Relaxed structures: Y4GaTeSe2

One point defect at a time was put into Y4GaTeSe2: Se-on-Ga antisite; Se vacancy (site 2 of 2); Ga-on-Se antisite (site 2 of 2). The perfect cell has 32 atoms. Its lattice was held, and the atoms relaxed.

Y4GaTeSe2 (P2/m), relaxed in r2SCAN:
{"group": "P2/m", "cell": {"a": 7.25, "b": 4.131, "c": 7.347, "beta": 109.02}, "sites": [["Ga", "1a", 0, 0, 0], ["Se", "1e", 0.5, 0.5, 0], ["Se", "1g", 0.5, 0, 0.5], ["Te", "1f", 0, 0.5, 0.5], ["Y", "2m", 0.2541, 0, 0.7734], ["Y", "2n", 0.2454, 0.5, 0.2352]]}

Y4GaTeSe2 (P2/m), relaxed in PBEsol:
{"group": "P2/m", "cell": {"a": 7.161, "b": 4.044, "c": 7.249, "beta": 108.69}, "sites": [["Ga", "1a", 0, 0, 0], ["Se", "1e", 0.5, 0.5, 0], ["Se", "1g", 0.5, 0, 0.5], ["Te", "1f", 0, 0.5, 0.5], ["Y", "2m", 0.2589, 0, 0.7712], ["Y", "2n", 0.2511, 0.5, 0.2402]]}

Y4GaTeSe2 (P2/m), relaxed in r2SCAN+SOC:
{"group": "P2/m", "cell": {"a": 7.249, "b": 4.131, "c": 7.347, "beta": 109.02}, "sites": [["Ga", "1a", 0, 0, 0], ["Se", "1e", 0.5, 0.5, 0], ["Se", "1g", 0.5, 0, 0.5], ["Te", "1f", 0, 0.5, 0.5], ["Y", "2m", 0.2542, 0, 0.7734], ["Y", "2n", 0.2455, 0.5, 0.2352]]}

A neutral Se-on-Ga antisite in Y4GaTeSe2 (P2/m), 32-atom cell, relaxed in r2SCAN:
{"group": "C2/m", "cell": {"a": 14.499, "b": 16.524, "c": 8.474, "beta": 124.95}, "sites": [["Ga", "2b", 0, 0.5, 0], ["Ga", "4g", 0, 0.2502, 0], ["Se", "2a", 0, 0, 0], ["Se", "2c", 0, 0, 0.5], ["Se", "2d", 0, 0.5, 0.5], ["Se", "4h", 0, 0.2508, 0.5], ["Se", "8j", 0.2483, 0.1246, 0.9987], ["Te", "8j", 0.2485, 0.1244, 0.4968], ["Y", "4i", 0.239, 0.5, 0.2239], ["Y", "4i", 0.2462, 0.5, 0.7639], ["Y", "8j", 0.0057, 0.3764, 0.7666], ["Y", "8j", 0.0061, 0.1317, 0.7662], ["Y", "8j", 0.2403, 0.2503, 0.2248]]}

A neutral Se-on-Ga antisite in Y4GaTeSe2 (P2/m), 32-atom cell, relaxed in PBEsol:
{"group": "C2/m", "cell": {"a": 14.322, "b": 16.176, "c": 8.4, "beta": 125.17}, "sites": [["Ga", "2b", 0, 0.5, 0], ["Ga", "4g", 0, 0.2512, 0], ["Se", "2a", 0, 0, 0], ["Se", "2c", 0, 0, 0.5], ["Se", "2d", 0, 0.5, 0.5], ["Se", "4h", 0, 0.2506, 0.5], ["Se", "8j", 0.2489, 0.1248, 0.999], ["Te", "8j", 0.2489, 0.1245, 0.4977], ["Y", "4i", 0.2431, 0.5, 0.2269], ["Y", "4i", 0.2485, 0.5, 0.7667], ["Y", "8j", 0.0061, 0.376, 0.761], ["Y", "8j", 0.0065, 0.1295, 0.7644], ["Y", "8j", 0.2435, 0.2501, 0.2273]]}

A neutral Se vacancy (site 2 of 2) in Y4GaTeSe2 (P2/m), 32-atom cell, relaxed in r2SCAN:
{"group": "C2/m", "cell": {"a": 14.499, "b": 16.524, "c": 8.474, "beta": 124.95}, "sites": [["Ga", "2a", 0, 0, 0], ["Ga", "2b", 0, 0.5, 0], ["Ga", "4g", 0, 0.2494, 0], ["Se", "2d", 0, 0.5, 0.5], ["Se", "4h", 0, 0.25, 0.5], ["Se", "8j", 0.2489, 0.3744, 0.9975], ["Te", "8j", 0.2477, 0.1237, 0.4987], ["Y", "4i", 0.2374, 0.5, 0.2204], ["Y", "4i", 0.2407, 0, 0.2262], ["Y", "8j", 0.0039, 0.3749, 0.7619], ["Y", "8j", 0.0071, 0.127, 0.7672], ["Y", "8j", 0.2417, 0.251, 0.2296]]}

A neutral Se vacancy (site 2 of 2) in Y4GaTeSe2 (P2/m), 32-atom cell, relaxed in PBEsol:
{"group": "C2/m", "cell": {"a": 14.322, "b": 16.176, "c": 8.4, "beta": 125.17}, "sites": [["Ga", "2a", 0, 0, 0], ["Ga", "2b", 0, 0.5, 0], ["Ga", "4g", 0, 0.2475, 0], ["Se", "2d", 0, 0.5, 0.5], ["Se", "4h", 0, 0.2502, 0.5], ["Se", "8j", 0.249, 0.3745, 0.9981], ["Te", "8j", 0.2478, 0.1237, 0.4985], ["Y", "4i", 0.2399, 0.5, 0.2223], ["Y", "4i", 0.2457, 0, 0.2298], ["Y", "8j", 0.0041, 0.3744, 0.758], ["Y", "8j", 0.0074, 0.1257, 0.7602], ["Y", "8j", 0.2454, 0.2509, 0.232]]}

A neutral Ga-on-Se antisite (site 2 of 2) in Y4GaTeSe2 (P2/m), 32-atom cell, relaxed in r2SCAN:
{"group": "C2/m", "cell": {"a": 14.499, "b": 16.524, "c": 8.474, "beta": 124.95}, "sites": [["Ga", "2a", 0, 0, 0], ["Ga", "2b", 0, 0.5, 0], ["Ga", "2c", 0, 0, 0.5], ["Ga", "4g", 0, 0.2486, 0], ["Se", "2d", 0, 0.5, 0.5], ["Se", "4h", 0, 0.2517, 0.5], ["Se", "8j", 0.2488, 0.3743, 0.9971], ["Te", "8j", 0.2489, 0.3748, 0.5013], ["Y", "4i", 0.2395, 0, 0.2253], ["Y", "4i", 0.2483, 0.5, 0.2361], ["Y", "8j", 0.0048, 0.1251, 0.7545], ["Y", "8j", 0.005, 0.3747, 0.7629], ["Y", "8j", 0.2419, 0.2506, 0.2294]]}

A neutral Ga-on-Se antisite (site 2 of 2) in Y4GaTeSe2 (P2/m), 32-atom cell, relaxed in PBEsol:
{"group": "C2/m", "cell": {"a": 14.322, "b": 16.176, "c": 8.4, "beta": 125.17}, "sites": [["Ga", "2a", 0, 0, 0], ["Ga", "2b", 0, 0.5, 0], ["Ga", "2c", 0, 0, 0.5], ["Ga", "4g", 0, 0.2492, 0], ["Se", "2d", 0, 0.5, 0.5], ["Se", "4h", 0, 0.2515, 0.5], ["Se", "8j", 0.2492, 0.3747, 0.9978], ["Te", "8j", 0.2494, 0.3751, 0.5014], ["Y", "4i", 0.2432, 0, 0.228], ["Y", "4i", 0.2483, 0.5, 0.2345], ["Y", "8j", 0.0051, 0.1262, 0.7535], ["Y", "8j", 0.0053, 0.3748, 0.758], ["Y", "8j", 0.2455, 0.2508, 0.2316]]}

A neutral Ga-on-Se antisite (site 2 of 2) in Y4GaTeSe2 (P2/m), 32-atom cell, relaxed in r2SCAN+SOC:
{"group": "C2/m", "cell": {"a": 14.497, "b": 16.525, "c": 8.474, "beta": 124.95}, "sites": [["Ga", "2a", 0, 0, 0], ["Ga", "2b", 0, 0.5, 0], ["Ga", "2c", 0, 0, 0.5], ["Ga", "4g", 0, 0.2485, 0], ["Se", "2d", 0, 0.5, 0.5], ["Se", "4h", 0, 0.2518, 0.5], ["Se", "8j", 0.2488, 0.3743, 0.9971], ["Te", "8j", 0.2489, 0.3748, 0.5014], ["Y", "4i", 0.2395, 0, 0.2254], ["Y", "4i", 0.2482, 0.5, 0.2361], ["Y", "8j", 0.0049, 0.1251, 0.7544], ["Y", "8j", 0.005, 0.3747, 0.763], ["Y", "8j", 0.2419, 0.2506, 0.2293]]}
